Relaxed structures: Ba2CaRuO6

In Ba2CaRuO6, every O atom was replaced by S or Se. Each began in the structure of Ba2CaRuO6, and the atoms and the lattice relaxed within its symmetry.

Ba2CaRuO6 (I4/m), spin-polarized, not the ground state, relaxed in r2SCAN (VASP):
{"group": "I4/m", "cell": {"a": 5.904, "c": 8.366}, "sites": [["Ba", "4d", 0, 0.5, 0.25], ["Ca", "2a", 0, 0, 0], ["O", "4e", 0, 0, 0.2708], ["O", "8h", 0.2146, 0.7564, 0.5], ["Ru", "2b", 0, 0, 0.5]]}
